Relaxed structures: BaN6

In BaN6, one Ba atom in 4 was replaced by Sr, Y or La. All runs used one cell of 28 atoms, in which the atoms and the lattice relaxed.

BaN6 (P21/m), relaxed in r2SCAN:
{"group": "P2_1/m", "cell": {"a": 5.45, "b": 4.39, "c": 9.631, "beta": 99.2}, "sites": [["Ba", "2e", 0.1715, 0.75, 0.2174], ["N", "2e", 0.1389, 0.75, 0.9033], ["N", "2e", 0.2237, 0.25, 0.4188], ["N", "2e", 0.2578, 0.25, 0.5425], ["N", "2e", 0.2922, 0.25, 0.6659], ["N", "2e", 0.3511, 0.75, 0.8922], ["N", "2e", 0.4382, 0.25, 0.1163]]}

Sr substituting for Ba in BaN6 (P21/m), 1 in 4, relaxed in r2SCAN:
28
Lattice="-5.4068 4.3102 -0.0218 -5.4068 -4.3102 -0.0218 3.8474 0 9.4622" pbc="T T T"
N -6.298 -3.162 0.94
N -6.298 1.007 0.94
N -7.471 1.074 1.032
N -3.225 1.014 1.125
N -8.631 1.141 1.103
N -2.064 1.081 1.054
Sr -4.817 -1.078 2.004
Ba -4.815 3.233 2.068
N -7.425 -1.078 3.079
N -2.155 -1.078 3.115
N -4.838 -3.061 3.887
N -4.838 0.906 3.887
N -7.466 -1.078 4.251
N -2.143 -1.078 4.288
N -4.855 0.978 5.06
N 0.552 1.177 5.082
N -2.106 3.233 5.447
N -2.131 -1.078 5.464
N -4.869 1.061 6.231
N 0.538 1.094 6.252
Ba -2.152 -3.229 7.378
Ba -2.152 1.074 7.378
N -3.761 -1.078 8.343
N -4.919 -1.078 8.438
N 1.662 -1.078 8.367
N 0.503 -1.078 8.469
N -0.667 -1.078 8.601
N -0.685 3.233 8.579

Sr substituting for Ba in BaN6 (P21/m), 1 in 4, relaxed in PBEsol:
28
Lattice="-5.3797 4.2609 -0.0219 -5.3797 -4.2609 -0.0219 3.8285 0 9.3765" pbc="T T T"
N -6.257 -3.129 0.922
N -6.257 0.999 0.922
N -7.434 1.065 1.025
N -2.054 1.065 1.047
N -3.219 1 1.132
N -8.599 1.131 1.11
Sr -4.8 -1.065 1.981
Ba -4.792 3.196 2.038
N -7.397 -1.065 3.041
N -2.125 -1.065 3.079
N -4.82 -3.031 3.833
N -4.82 0.901 3.833
N -7.428 -1.065 4.218
N -2.122 -1.065 4.257
N -4.834 0.972 5.011
N 0.546 1.159 5.033
N -2.118 -1.065 5.438
N -2.085 3.196 5.42
N -4.845 1.054 6.187
N 0.535 1.076 6.209
Ba -2.138 -3.192 7.317
Ba -2.138 1.062 7.317
N -3.732 -1.065 8.245
N 1.662 -1.065 8.272
N -4.894 -1.065 8.355
N 0.499 -1.065 8.385
N -0.675 -1.065 8.525
N -0.691 3.196 8.507

La substituting for Ba in BaN6 (P21/m), 1 in 4, relaxed in r2SCAN:
28
Lattice="-5.339 4.2545 0.0138 -5.339 -4.2545 0.0138 3.7363 0 9.5537" pbc="T T T"
N -6.263 -3.052 1.079
N -6.263 0.925 1.079
N -3.267 0.952 1.145
N -2.098 1.074 1.145
N -7.437 1.053 1.159
N -8.606 1.175 1.159
La -4.798 -1.064 2.057
Ba -4.819 3.191 2.107
N -7.327 -1.064 3.16
N -2.258 -1.064 3.158
N -4.803 -2.905 3.956
N -4.803 0.778 3.956
N -7.388 -1.064 4.336
N -2.196 -1.064 4.334
N -4.81 -3.034 5.128
N -4.81 0.906 5.128
N -2.127 -1.064 5.501
N -2.118 3.191 5.491
N -4.817 1.044 6.291
N 0.522 1.084 6.277
Ba -2.134 -3.187 7.504
Ba -2.134 1.059 7.504
N -3.702 -1.064 8.501
N 0.5 -1.064 8.538
N 1.673 -1.064 8.528
N -4.866 -1.064 8.575
N -0.675 -1.064 8.669
N -0.701 3.191 8.688

La substituting for Ba in BaN6 (P21/m), 1 in 4, relaxed in PBEsol:
28
Lattice="-5.3066 4.2084 0.0177 -5.3066 -4.2084 0.0177 3.7063 0 9.4484" pbc="T T T"
N -6.222 -3.027 1.073
N -6.222 0.923 1.073
N -3.269 0.947 1.149
N -2.094 1.06 1.14
N -7.401 1.044 1.158
N -8.576 1.158 1.166
La -4.778 -1.052 2.025
Ba -4.799 3.156 2.075
N -7.283 -1.052 3.116
N -2.265 -1.052 3.11
N -4.788 -2.867 3.897
N -4.788 0.763 3.897
N -7.336 -1.052 4.297
N -2.194 -1.052 4.291
N -4.785 -3.003 5.073
N -4.785 0.899 5.073
N -2.112 -1.052 5.463
N -2.089 3.156 5.454
N -4.784 1.044 6.241
N 0.523 1.06 6.223
Ba -2.117 -3.152 7.428
Ba -2.117 1.048 7.428
N -3.664 -1.052 8.398
N 1.672 -1.052 8.43
N -4.834 -1.052 8.478
N 0.496 -1.052 8.454
N -0.684 -1.052 8.589
N -0.706 3.156 8.595
